Relaxed structures: Zr2TiSe3Te3

Sheets with different numbers of layers were taken from layered Zr2TiSe3Te3, stacked as in the bulk. Each sheet stands free in vacuum, and its atoms and in-plane lattice relaxed.

A sheet of Zr2TiSe3Te3 (Cm), 1 layer, relaxed in r2SCAN+D3(BJ):
9
Lattice="3.8154 0 0 -1.9077 9.9345 0 0 0 16.6692" pbc="T T F"
Te 0 8.855 6.508
Te 1.908 5.38 6.631
Se 0 2.32 6.944
Zr 0 0.079 8.39
Ti 1.908 3.225 8.4
Zr 0 6.641 8.431
Se 1.908 1.13 9.907
Se 1.908 7.773 9.905
Te 0 4.336 10.152

A sheet of Zr2TiSe3Te3 (Cm), 1 layer, relaxed in rVV10:
9
Lattice="3.8387 0 0 -1.9193 10.0019 0 0 0 16.6692" pbc="T T F"
Te 0 8.912 6.477
Te 1.919 5.423 6.596
Se 0 2.334 6.906
Zr 0 0.081 8.395
Ti 1.919 3.244 8.393
Zr 0 6.685 8.44
Se 1.919 1.139 9.941
Se 1.919 7.825 9.94
Te 0 4.365 10.181

A sheet of Zr2TiSe3Te3 (Cm), 2 layers, relaxed in r2SCAN+D3(BJ):
18
Lattice="3.8117 0 0 -1.9059 9.9216 0 0 0 23.1906" pbc="T T F"
Te 0 8.862 6.498
Te 1.906 5.37 6.619
Se 0 2.329 6.956
Zr 0 0.085 8.39
Ti 1.906 3.226 8.42
Zr 0 6.645 8.406
Se 1.906 1.127 9.914
Se 1.906 7.761 9.893
Te 0 4.36 10.148
Te 0 1.985 13.058
Te 0 8.463 13.158
Se 1.906 5.383 13.442
Zr 1.906 3.156 14.919
Ti 0 6.297 14.895
Zr 1.906 9.703 14.973
Se 1.906 0.917 16.445
Se 0 4.214 16.428
Te 1.906 7.387 16.666

A sheet of Zr2TiSe3Te3 (Cm), 2 layers, relaxed in rVV10:
18
Lattice="3.839 0 0 -1.9195 10.0006 0 0 0 23.1906" pbc="T T F"
Te 0 8.904 6.459
Te 1.92 5.389 6.577
Se 0 2.318 6.916
Zr 0 0.057 8.388
Ti 1.92 3.219 8.412
Zr 0 6.673 8.401
Se 1.92 1.106 9.945
Se 1.92 7.794 9.922
Te 0 4.373 10.171
Te 0 2.026 13.039
Te 0 8.568 13.127
Se 1.92 5.448 13.404
Zr 1.92 3.21 14.936
Ti 0 6.373 14.885
Zr 1.92 9.805 14.991
Se 1.92 0.951 16.488
Se 0 4.282 16.468
Te 1.92 7.471 16.698
